Relaxed structures: Zr3Co2Ni2Si5

In Zr3Co2Ni2Si5, one Co atom in 4 (next to 6 Si and 2 Zr) was replaced by Fe or Ru. All runs used one cell of 24 atoms, in which the atoms and the lattice relaxed.

Fe substituting for Co (next to 6 Si and 2 Zr) in Zr3Co2Ni2Si5 (Pmm2), 1 in 4, relaxed in PBE:
24
Lattice="4.0609 -4.0257 0 4.0609 4.0257 0 -4.0609 0 11.5628" pbc="T T T"
Ni 0 0 0.078
Ni 4.061 0 0.086
Zr 2.032 0 1.489
Zr 6.09 0 1.489
Si 4.061 -2.019 1.57
Si 4.061 2.019 1.57
Ni 2.03 -2.013 3.075
Ni 2.03 2.013 3.075
Si 4.061 -2.149 4.274
Si 4.061 2.149 4.274
Si 1.944 0 4.459
Si 6.177 0 4.459
Fe 4.061 0 5.383
Co 0 0 5.686
Zr 0 -2.163 7.037
Zr 0 2.163 7.037
Si -1.885 0 7.233
Si 1.885 0 7.233
Co 2.03 -2.013 8.613
Co 2.03 2.013 8.613
Si -2.039 0 10.013
Si 2.039 0 10.013
Zr 0 -2.005 10.216
Zr 0 2.005 10.216

Ru substituting for Co (next to 6 Si and 2 Zr) in Zr3Co2Ni2Si5 (Pmm2), 1 in 4, relaxed in PBE:
24
Lattice="4.074 -4.0581 0 4.074 4.0581 0 -4.074 0 11.597" pbc="T T T"
Ni 0 0 0.075
Ni 4.074 0 0.085
Zr 2.035 0 1.486
Zr 6.113 0 1.486
Si 4.074 -2.031 1.563
Si 4.074 2.031 1.563
Ni 2.037 -2.029 3.079
Ni 2.037 2.029 3.079
Si 4.074 -2.239 4.272
Si 4.074 2.239 4.272
Si 1.875 0 4.42
Si 6.273 0 4.42
Ru 4.074 0 5.366
Co 0 0 5.735
Zr 0 -2.115 7.097
Zr 0 2.115 7.097
Si -1.919 0 7.269
Si 1.919 0 7.269
Co 2.037 -2.029 8.655
Co 2.037 2.029 8.655
Si -2.044 0 10.044
Si 2.044 0 10.044
Zr 0 -2.025 10.268
Zr 0 2.025 10.268
